Relaxed structures: CdHgTe2

In CdHgTe2, every Te atom was replaced by S or Se. Each began in the structure of CdHgTe2, and the atoms and the lattice relaxed within its symmetry.

CdHgTe2 (P3m1), relaxed in LAK (VASP):
{"group": "P3m1", "cell": {"a": 4.739, "c": 7.781}, "sites": [["Cd", "1b", "1/3", "2/3", 0.4993], ["Hg", "1a", 0, 0, 0.0008], ["Te", "1a", 0, 0, 0.3757], ["Te", "1b", "1/3", "2/3", 0.8741]]}

CdHgTe2 (P3m1), relaxed in RPBE (SIESTA):
{"group": "P3m1", "cell": {"a": 4.724, "c": 7.699}, "sites": [["Cd", "1b", "1/3", "2/3", 0.5003], ["Hg", "1a", 0, 0, 0.9979], ["Te", "1a", 0, 0, 0.3749], ["Te", "1b", "1/3", "2/3", 0.8769]]}

CdHgS2 (P3m1), relaxed in LAK (VASP):
{"group": "P3m1", "cell": {"a": 4.256, "c": 6.925}, "sites": [["Cd", "1b", "1/3", "2/3", 0.4969], ["Hg", "1a", 0, 0, 0.0011], ["S", "1a", 0, 0, 0.3797], ["S", "1b", "1/3", "2/3", 0.8724]]}

CdHgS2 (P3m1), relaxed in RPBE (SIESTA):
{"group": "P3m1", "cell": {"a": 4.265, "c": 6.836}, "sites": [["Cd", "1b", "1/3", "2/3", 0.4976], ["Hg", "1a", 0, 0, 0.995], ["S", "1a", 0, 0, 0.3792], ["S", "1b", "1/3", "2/3", 0.8782]]}

CdHgSe2 (P3m1), relaxed in PBEsol (VASP):
{"group": "P3m1", "cell": {"a": 4.329, "c": 7.062}, "sites": [["Cd", "1b", "1/3", "2/3", 0.4983], ["Hg", "1a", 0, 0, 0.0005], ["Se", "1a", 0, 0, 0.3776], ["Se", "1b", "1/3", "2/3", 0.8736]]}

CdHgSe2 (P3m1), relaxed in RPBE (SIESTA):
{"group": "P3m1", "cell": {"a": 4.46, "c": 7.177}, "sites": [["Cd", "1b", "1/3", "2/3", 0.4986], ["Hg", "1a", 0, 0, 0.9956], ["Se", "1a", 0, 0, 0.3779], ["Se", "1b", "1/3", "2/3", 0.8778]]}
